Relaxed structures: Al4SeS3

The S and Se atoms of Al4SeS3 were arranged in different patterns on the sites that they share. All patterns used one cell of 16 atoms with 8 of these sites, and the atoms and the lattice relaxed.

Al4SeS3 (P-6m2), relaxed in PBE+D3(BJ) (GPAW):
{"group": "P-6m2", "cell": {"a": 3.592, "c": 31.73}, "sites": [["Al", "2g", 0, 0, 0.2055], ["Al", "2g", 0, 0, 0.2866], ["Al", "2h", "1/3", "2/3", 0.0405], ["Al", "2h", "1/3", "2/3", 0.4596], ["S", "2g", 0, 0, 0.0737], ["S", "2h", "1/3", "2/3", 0.1724], ["S", "2h", "1/3", "2/3", 0.3197], ["Se", "2g", 0, 0, 0.4205]]}

Al4SeS3 (P-3m1), P-3m1 order with 17% unlike pairs, relaxed in PBE+D3(BJ) (GPAW):
{"group": "P-3m1", "cell": {"a": 3.592, "c": 31.731}, "sites": [["Al", "2d", "1/3", "2/3", 0.0824], ["Al", "2d", "1/3", "2/3", 0.1635], ["Al", "2d", "1/3", "2/3", 0.5826], ["Al", "2d", "1/3", "2/3", 0.6636], ["S", "2d", "1/3", "2/3", 0.4505], ["S", "2d", "1/3", "2/3", 0.8034], ["S", "2d", "1/3", "2/3", 0.9507], ["Se", "2d", "1/3", "2/3", 0.2973]]}

Al4SeS3 (P-3m1), P-3m1 order with 0% unlike pairs, relaxed in PBE+D3(BJ) (GPAW):
{"group": "P-3m1", "cell": {"a": 3.592, "c": 31.718}, "sites": [["Al", "2d", "1/3", "2/3", 0.3364], ["Al", "2d", "1/3", "2/3", 0.4175], ["Al", "2d", "1/3", "2/3", 0.8287], ["Al", "2d", "1/3", "2/3", 0.9097], ["S", "2d", "1/3", "2/3", 0.2044], ["S", "2d", "1/3", "2/3", 0.5494], ["S", "2d", "1/3", "2/3", 0.6967], ["Se", "2d", "1/3", "2/3", 0.0512]]}
